Computed properties of BaSrGa2As2 (Pm)

BaSrGa2As2 was modelled from BaSrAl2As2 (Pm; itself made from BaSi2 by substitution) by replacing Al by Ga.

GPAW relaxed the cell in PBEsol, with GPAW's PBE PAW data sets, plane waves to 550 eV, Gaussian smearing of 0.02 eV. That geometry also served for r2SCAN (VASP). A copy was also relaxed with the machine-learned potential MACE-MPA-0.

Computing times, on virtual CPUs of a shared server
Method | k-points | One run
PBEsol (GPAW) | 5×7×4 | 89 s on 2 CPUs
r2SCAN (VASP) | 5×7×4 | not given
MACE-MPA-0 | n/a | under 1 s on 1 CPU
One run is the wall time to compute the 6-atom cell from scratch, at fixed geometry with those k-points, plus any analysis of its bands, orbitals and charges, which differs between methods.

data_BaSrGa2As2
_symmetry_space_group_name_H-M 'Pm'
_symmetry_Int_Tables_number 6
_cell_length_a 5.111
_cell_length_b 4.268
_cell_length_c 7.336
_cell_angle_alpha 90
_cell_angle_beta 90.48
_cell_angle_gamma 90
loop_
_atom_site_label
_atom_site_fract_x
_atom_site_fract_y
_atom_site_fract_z
Ga1 0.4096 0.5 0.1795
Ga2 0.3954 0 0.6527
As1 0.619 0 0.3344
As2 0.5759 0.5 0.8311
Sr1 0.9889 0.5 0.506
Ba1 0.0112 0 0.9963

Band gap (eV): PBEsol gives 0.08, r2SCAN gives 0.31
Formation energy (eV/atom): PBEsol gives −0.723, MACE-MPA-0 gives −0.722
Volume per atom (Å³): PBEsol gives 26.67, MACE-MPA-0 gives 27.55
Bulk modulus (GPa): MACE-MPA-0 gives 44

At 0 K, MACE-MPA-0 finds no imaginary vibration in a supercell of 24 atoms.